Relaxed structures: La2Al3In

The amount of Zn in La2Al3In was varied, by putting it in place of one Al atom (next to 2 Al and 1 In) in cells of 48, 24 and 12 atoms. In each cell the atoms and the lattice relaxed.

La2Al3In (Pmm2), relaxed in PBEsol:
{"group": "Pmm2", "cell": {"a": 3.823, "b": 4.692, "c": 8.145}, "sites": [["Al", "1c", 0.5, 0, 0.1594], ["Al", "1c", 0.5, 0, 0.8328], ["Al", "1d", 0.5, 0.5, 0.6731], ["In", "1d", 0.5, 0.5, 0.3337], ["La", "1a", 0, 0, 0.507], ["La", "1b", 0, 0.5, 0.994]]}

Zn substituting for Al (next to 2 Al and 1 In) in La2Al3In (Pmm2), 4.17% Zn, relaxed in PBEsol:
{"group": "Fmm2", "cell": {"a": 15.319, "b": 18.745, "c": 16.273}, "sites": [["Al", "4a", 0, 0, 0.1634], ["Al", "8b", 0.25, 0.25, 0.1634], ["Al", "8c", 0, 0.1238, 0.5844], ["Al", "8c", 0, 0.1246, 0.92], ["Al", "8c", 0, 0.1251, 0.4207], ["Al", "8c", 0, 0.1252, 0.0835], ["Al", "8c", 0, 0.2496, 0.6633], ["Al", "8d", 0.2486, 0, 0.1634], ["Al", "16e", 0.2491, 0.1249, 0.5839], ["Al", "16e", 0.2498, 0.1249, 0.4204], ["In", "4a", 0, 0, 0.3334], ["In", "4a", 0, 0, 0.8312], ["In", "8b", 0.25, 0.25, 0.3331], ["In", "8c", 0, 0.2499, 0.8332], ["In", "8d", 0.2498, 0, 0.833], ["La", "8d", 0.1244, 0, 0.5037], ["La", "8d", 0.1247, 0, 0.0029], ["La", "16e", 0.1246, 0.1247, 0.7463], ["La", "16e", 0.1247, 0.1252, 0.2464], ["La", "16e", 0.125, 0.2499, 0.0031], ["Zn", "4a", 0, 0, 0.6625]]}

Zn substituting for Al (next to 2 Al and 1 In) in La2Al3In (Pmm2), 8.33% Zn, relaxed in PBEsol:
{"group": "Fmm2", "cell": {"a": 9.386, "b": 15.229, "c": 16.299}, "sites": [["Al", "4a", 0, 0, 0.7117], ["Al", "8b", 0.25, 0.25, 0.291], ["Al", "8b", 0.25, 0.25, 0.4545], ["Al", "8c", 0, 0.2474, 0.7115], ["Al", "8d", 0.2477, 0, 0.2909], ["Al", "8d", 0.2495, 0, 0.9545], ["In", "4a", 0, 0, 0.0435], ["In", "4a", 0, 0, 0.5415], ["In", "8c", 0, 0.2496, 0.542], ["La", "8c", 0, 0.1245, 0.8722], ["La", "8c", 0, 0.1246, 0.3712], ["La", "16e", 0.2488, 0.1242, 0.1288], ["Zn", "4a", 0, 0, 0.2124]]}

Zn substituting for Al (next to 2 Al and 1 In) in La2Al3In (Pmm2), 16.7% Zn, relaxed in PBEsol:
12
Lattice="-3.8525 4.6711 0 -3.8525 -4.6711 0 3.8525 0 8.107" pbc="T T T"
Al -5.779 0.009 1.287
Al -1.926 -0.009 1.287
In -1.926 -2.336 2.729
In -1.926 2.336 2.708
La -3.852 0 4.114
La 0 0 4.114
Zn -1.926 -2.336 5.469
Al -1.926 2.336 5.464
Al -1.926 -0.008 6.737
Al 1.926 0.008 6.737
La -0.015 -2.336 8.051
La 0.015 2.336 8.051
